Mg2ZrCu (Cmcm)

This crystal was modelled from Mg2ZrCu (I4/mmm) by relaxing it anew from a structure of space group Cmcm.

How was it computed?
VASP relaxed the cell in r2SCAN, with PBE PAW potentials (Mg, Cu, Zr_sv), a 500 eV cutoff, Gaussian smearing of 0.1 eV. That geometry also served for the hybrid HSE06 (VASP). A copy was also relaxed with PBEsol (VASP).

Computing times, on virtual CPUs of a shared Intel Xeon server
Method | k-points | One run
r2SCAN (VASP) | 12×12×5 | not given
r2SCAN (GPAW) | 12×12×5 | 6.7 min on 8 CPUs
PBEsol (VASP) | 12×12×5 | not given
TM (VASP) | 12×12×5 | not given
HSE06 (VASP) | 10×10×4 | not given
One run is the wall time to compute the 8-atom cell from scratch, at fixed geometry with those k-points, plus any analysis of its bands, orbitals and charges, which differs between methods. HSE06 (VASP) takes its exact exchange from every second k-point along each axis.

HSE06 tends to make a metal's bands too wide and its moments too large, so a GGA is often nearer to measurement. The density of states is a broadened average over interpolated bands, and can be 20% or more from the value at the Fermi level itself.

Where are the atoms?
The crystal is orthorhombic (Cmcm). Its primitive cell in POSCAR format:
Mg2ZrCu
1.0
1.7207 -5.2602 0
1.7207 5.2602 0
0 0 8.4301
Mg Cu Zr
4 2 2
Direct
0.8589 0.1411 0.0496
0.1411 0.8589 0.9504
0.1411 0.8589 0.5496
0.8589 0.1411 0.4504
0.251 0.749 0.25
0.749 0.251 0.75
0.5533 0.4467 0.25
0.4467 0.5533 0.75

What does the calculation predict?
Formation energy (eV/atom): r2SCAN gives −0.011, PBEsol gives 0.007
Volume per atom (Å³): r2SCAN gives 19.08, PBEsol gives 18.75
Density of states at E_F (states/eV per atom): r2SCAN gives 0.66, HSE06 gives 0.51, PBEsol gives 0.77

It has no band gap in r2SCAN, and the states at the Fermi level are mainly Zr d. It has none in HSE06 either. The force field EAM has no result, as it relaxes the crystal to another structure.

What is known of its stability?
At 0 K, the machine-learned potential SevenNet-l3i5 finds no imaginary vibration in a supercell of 64 atoms. In r2SCAN another structure, of space group I4/mmm, lies 77 meV/atom lower.